Trigonal CdPbAsCl from first principles

This crystal was built from CdSnPCl (P3m1; itself made from GaSe by substitution) by replacing Sn by Pb, then replacing P by As.

Method
The geometry is from rev-vdW-DF2 (VASP, 450 eV cutoff) under symmetry constraints.

Computing times, on virtual CPUs of a shared server
Method | k-points | One run
rev-vdW-DF2 (VASP) | 13×13×2 | 3.5 min on 2 CPUs
One run is the wall time to compute the 8-atom cell from scratch, at fixed geometry with those k-points, plus any analysis of its bands, orbitals and charges, which differs between methods.

A machine-learned potential finds that this structure, once disturbed, distorts and gains at least 90 meV per atom. The density of states is a broadened average over interpolated bands, and can be 20% or more from the value at the Fermi level itself.

Properties
Property | rev-vdW-DF2
Formation energy (eV/atom) | −0.219
Volume per atom (Å³) | 27.47
Density of states at E_F (states/eV per atom) | 0.24

It has no band gap in rev-vdW-DF2, and the states at the Fermi level are mainly Pb p and Cl p.

Structure
data_CdPbAsCl
_symmetry_space_group_name_H-M 'P3m1'
_symmetry_Int_Tables_number 156
_cell_length_a 3.569
_cell_length_b 3.569
_cell_length_c 19.921
_cell_angle_alpha 90
_cell_angle_beta 90
_cell_angle_gamma 120
loop_
_atom_site_label
_atom_site_fract_x
_atom_site_fract_y
_atom_site_fract_z
As1 0 0 0.2116
As2 0.6667 0.3333 0.2846
Cl1 0 0 0.8236
Cl2 0.6667 0.3333 0.6779
Cd1 0.3333 0.6667 0.0856
Cd2 0 0 0.4152
Pb1 0.3333 0.6667 0.9237
Pb2 0 0 0.5777